Relaxed structures: BiF3

In BiF3, every Bi atom was replaced by Y or Sb. Each began in the structure of BiF3, and the atoms and the lattice relaxed within its symmetry.

BiF3 (Fm-3m), unstable to distortion according to a learned potential, relaxed in PBE (GPAW):
{"group": "Fm-3m", "cell": {"a": 5.781}, "sites": [["Bi", "4a", 0, 0, 0], ["F", "4b", 0, 0, 0.5], ["F", "8c", 0.25, 0.25, 0.25]]}

BiF3 (Fm-3m), unstable to distortion according to a learned potential, relaxed in LDA (SIESTA):
{"group": "Fm-3m", "cell": {"a": 5.648}, "sites": [["Bi", "4a", 0, 0, 0], ["F", "4b", 0, 0, 0.5], ["F", "8c", 0.25, 0.25, 0.25]]}

YF3 (Fm-3m), unstable to distortion according to a learned potential, relaxed in PBE (GPAW):
{"group": "Fm-3m", "cell": {"a": 5.575}, "sites": [["F", "4b", 0, 0, 0.5], ["F", "8c", 0.25, 0.25, 0.25], ["Y", "4a", 0, 0, 0]]}

YF3 (Fm-3m), unstable to distortion according to a learned potential, relaxed in PBEsol (Quantum ESPRESSO):
{"group": "Fm-3m", "cell": {"a": 5.494}, "sites": [["F", "4b", 0, 0, 0.5], ["F", "8c", 0.25, 0.25, 0.25], ["Y", "4a", 0, 0, 0]]}

YF3 (Fm-3m), unstable to distortion according to a learned potential, relaxed in LDA (SIESTA):
{"group": "Fm-3m", "cell": {"a": 5.434}, "sites": [["F", "4b", 0, 0, 0.5], ["F", "8c", 0.25, 0.25, 0.25], ["Y", "4a", 0, 0, 0]]}

SbF3 (Fm-3m), unstable to distortion according to a learned potential, relaxed in PBE (GPAW):
{"group": "Fm-3m", "cell": {"a": 5.688}, "sites": [["F", "4b", 0, 0, 0.5], ["F", "8c", 0.25, 0.25, 0.25], ["Sb", "4a", 0, 0, 0]]}

SbF3 (Fm-3m), unstable to distortion according to a learned potential, relaxed in PBEsol (Quantum ESPRESSO):
{"group": "Fm-3m", "cell": {"a": 5.608}, "sites": [["F", "4b", 0, 0, 0.5], ["F", "8c", 0.25, 0.25, 0.25], ["Sb", "4a", 0, 0, 0]]}

SbF3 (Fm-3m), unstable to distortion according to a learned potential, relaxed in LDA (SIESTA):
{"group": "Fm-3m", "cell": {"a": 5.561}, "sites": [["F", "4b", 0, 0, 0.5], ["F", "8c", 0.25, 0.25, 0.25], ["Sb", "4a", 0, 0, 0]]}

YF3 (Fm-3m), held on the lattice of BiF3, relaxed in PBE (GPAW):
{"group": "Fm-3m", "cell": {"a": 5.781}, "sites": [["F", "4b", 0, 0, 0.5], ["F", "8c", 0.25, 0.25, 0.25], ["Y", "4a", 0, 0, 0]]}

YF3 (Fm-3m), held on the lattice of BiF3, relaxed in PBEsol (Quantum ESPRESSO):
{"group": "Fm-3m", "cell": {"a": 5.697}, "sites": [["F", "4b", 0, 0, 0.5], ["F", "8c", 0.25, 0.25, 0.25], ["Y", "4a", 0, 0, 0]]}

YF3 (Fm-3m), held on the lattice of BiF3, relaxed in LDA (SIESTA):
{"group": "Fm-3m", "cell": {"a": 5.648}, "sites": [["F", "4b", 0, 0, 0.5], ["F", "8c", 0.25, 0.25, 0.25], ["Y", "4a", 0, 0, 0]]}
